Crystal record: Ni2SiSe4 (Fd-3m)

Ni2SiSe4 was built from Ni2SiO4 (Fd-3m) by replacing O by Se.

How was it computed?
Structure relaxed by r2SCAN in the program VASP. Also run on that structure: MVS (VASP).

Computing times, on virtual CPUs of a shared Intel Xeon server
Method | k-points | One run
r2SCAN (VASP) | 5×5×5 | not given
r2SCAN (GPAW) | 5×5×5 | 22 min on 8 CPUs
TPSS (VASP) | 5×5×5 | not given
MVS (VASP) | 5×5×5 | not given
HSE06 (VASP) | 3×3×3 | not given
HSEsol (VASP) | 3×3×3 | not given
PBEsol+DMFT (w2dynamics) | 6×6×6 | not given
One run is the wall time to compute the 14-atom cell from scratch, at fixed geometry with those k-points, plus any analysis of its bands, orbitals and charges, which differs between methods. DMFT's k-points and times are for primitive cells, which can have fewer atoms, and one run covers its bands and all the iterations of its loop.

The properties listed below are for a state with no moment on Ni. MVS is the meta-GGA “made very simple”, a forerunner of SCAN. The density of states is a broadened average over interpolated bands, and can be 20% or more from the value at the Fermi level itself.

Where are the atoms?
The crystal is cubic (Fd-3m). Its primitive cell in POSCAR format:
Ni2SiSe4
1.0
0 5.0875 5.0875
5.0875 0 5.0875
5.0875 5.0875 0
Se Si Ni
8 2 4
Direct
0.8653 0.8653 0.8653
0.3847 0.3847 0.3847
0.8458 0.3847 0.3847
0.4042 0.8653 0.8653
0.8653 0.8653 0.4042
0.3847 0.3847 0.8458
0.3847 0.8458 0.3847
0.8653 0.4042 0.8653
0 0 0
0.25 0.25 0.25
0.625 0.625 0.625
0.125 0.625 0.625
0.625 0.625 0.125
0.625 0.125 0.625

What does the calculation predict?
Property | Method and value
Formation energy (eV/atom) | r2SCAN gives −0.263
Volume per atom (Å³) | r2SCAN gives 18.81
Density of states within 0.4 eV of E_F (states/eV per atom) | r2SCAN gives 0.64, MVS gives 0.70

It has no band gap in r2SCAN, and the states at the Fermi level are mainly Ni d. Dynamical mean-field theory (PBEsol+DMFT in w2dynamics; U = 8.9 eV and J = 0.93 eV on Ni d; a static U of 3 eV on Se p) describes the paramagnet at 600 K. Such results depend on U and J, and some true Mott insulators stay metals. The paramagnet is a Fermi liquid. It has a mass enhancement of 1.7 and no large unscreened d moment.